Computed properties of ScZrCN (R3m)

This crystal was built from ScTiCN (R3m; itself made from TiN by substitution) by replacing Ti by Zr.

We optimised the atoms and lattice with plane-wave PBE in VASP, keeping the symmetry. For comparison we relaxed it with the machine-learned potential PET-OMAD-S.

Computing times, on virtual CPUs of a shared server
Method | k-points | One run
PBE (VASP) | 13×13×13 | 4.3 min on 1 CPU
PET-OMAD-S | n/a | under 1 s on 1 CPU
One run is the wall time to compute the 4-atom cell from scratch, at fixed geometry with those k-points, plus any analysis of its bands, orbitals and charges, which differs between methods.

The density of states is a broadened average over interpolated bands, and can be 20% or more from the value at the Fermi level itself. The formation energy's elemental references include diamond-cubic C.

Trigonal, R3m (No. 160, hexagonal axes), with a = 3.276 Å, c = 16.030 Å
C 3a (0, 0, 0.2520)
N 3a (0, 0, 0.7496)
Sc 3a (0, 0, 0.4994)
Zr 3a (0, 0, 0.9991)

Property | PBE | PET-OMAD-S
Formation energy (eV/atom) | −1.322 | −1.416
Volume per atom (Å³) | 12.41 | 12.04
Bulk modulus (GPa) | n/a | 196
Density of states at E_F (states/eV per atom) | 0.10 | n/a

It has no band gap in PBE, and the states at the Fermi level are mainly C p, N p and Zr d.

At 0 K, PET-OMAD-S finds no imaginary vibration in a supercell of 16 atoms.